Computed properties of K4AgAuSb2 (C2/m)

The starting structure is that of K2AuSb (Cmcm), with half of the Au replaced by Ag in one ordered arrangement.

Method
VASP relaxed the cell in PBEsol, with PBE PAW potentials (K_sv, Ag, Sb, Au), a 450 eV cutoff, Gaussian smearing of 0.02 eV. That geometry also served for the hybrid HSE06 (PySCF) and mBJ (VASP). A copy was also relaxed with the machine-learned potential PET-MAD-S 1.6.

Computing times, on virtual CPUs of a shared server
Method | k-points | One run
PBEsol (VASP) | 4×4×4 | not given
mBJ (VASP) | 4×4×4 | not given
HSE06 (PySCF) | 2×2×2 | 27 min on 1 CPU
PET-MAD-S 1.6 | n/a | under 1 s on 1 CPU
One run is the wall time to compute the 8-atom cell from scratch, at fixed geometry with those k-points, plus any analysis of its bands, orbitals and charges, which differs between methods.

Structure
data_K4AgAuSb2
_symmetry_space_group_name_H-M 'C2/m'
_symmetry_Int_Tables_number 12
_cell_length_a 8.05
_cell_length_b 10.43
_cell_length_c 6.266
_cell_angle_alpha 90
_cell_angle_beta 90.56
_cell_angle_gamma 90
loop_
_atom_site_label
_atom_site_fract_x
_atom_site_fract_y
_atom_site_fract_z
K1 0.1563 0.328 0.2462
Ag1 0 0 0.5
Sb1 0.2676 0 0.2509
Au1 0 0 0

Properties
Property | Method and value
Band gap (eV) | PBEsol gives 1.00, HSE06 gives 1.40, mBJ gives 1.79
Formation energy (eV/atom) | PBEsol gives −0.426, PET-MAD-S 1.6 gives −0.572
Volume per atom (Å³) | PBEsol gives 32.88, PET-MAD-S 1.6 gives 34.02
Bulk modulus (GPa) | PBEsol gives 20, PET-MAD-S 1.6 gives 17
Harmonic-mean electron mass (m_e) | PBEsol gives 0.319, mBJ gives 0.452
Harmonic-mean hole mass (m_e) | PBEsol gives 1.22

In PBEsol the gap is indirect; the valence edge is mainly Sb p; the conduction edge is mainly Au p and Ag p. Local-orbital vdW-DF-C09 in the program SIESTA disagrees on the harmonic-mean hole mass, giving 1.58 m_e.

Stability
At 0 K, PBEsol finds no imaginary vibration at the zone centre.